Computed properties of W2Cr2CN (P4mm)

This crystal was modelled from WCrN (P4/nmm; itself made from NbCrN by substitution) by making a 1 + 1 superlattice of N and C (100) planes (on the ordered crystal's own axes).

Structure relaxed by PBE in the program Quantum ESPRESSO. Also run on that structure: LAK (VASP). Relaxed separately: the machine-learned potential PET-OMat-S and BLYP (VASP).

Computing times, on virtual CPUs of a shared server
Method | k-points | One run
PBE (Quantum ESPRESSO) | 11×11×5 | 2.4 min on 2 CPUs
BLYP (VASP) | 11×11×5 | not given
LAK (VASP) | 11×11×5 | not given
PET-OMat-S | n/a | under 1 s on 1 CPU
One run is the wall time to compute the 6-atom cell from scratch, at fixed geometry with those k-points, plus any analysis of its bands, orbitals and charges, which differs between methods.

The density of states is a broadened average over interpolated bands, and can be 20% or more from the value at the Fermi level itself. The properties listed below are for a state with no moment on Cr. The formation energy's elemental references include diamond-cubic C.

data_W2Cr2CN
_symmetry_space_group_name_H-M 'P4mm'
_symmetry_Int_Tables_number 99
_cell_length_a 2.986
_cell_length_b 2.986
_cell_length_c 7.317
_cell_angle_alpha 90
_cell_angle_beta 90
_cell_angle_gamma 90
loop_
_atom_site_label
_atom_site_fract_x
_atom_site_fract_y
_atom_site_fract_z
C1 0.5 0.5 0.1291
N1 0 0 0.865
Cr1 0.5 0.5 0.409
Cr2 0 0 0.5922
W1 0 0 0.1817
W2 0.5 0.5 0.8231

Method | Formation energy (eV/atom) | Volume per atom (Å³) | Bulk modulus (GPa) | Density of states within 0.4 eV of E_F (states/eV per atom)
PBE | −0.084 | 10.87 | n/a | 0.48
PET-OMat-S | −0.080 | 10.87 | 316 | n/a
LAK | n/a | n/a | n/a | 0.41
BLYP | −0.053 | 11.28 | n/a | 0.53

It has no band gap in PBE, and the states at the Fermi level are mainly Cr d and W d.

At 0 K, PET-OMat-S finds it unstable, with imaginary vibration in a supercell of 24 atoms (down to 54i cm⁻¹).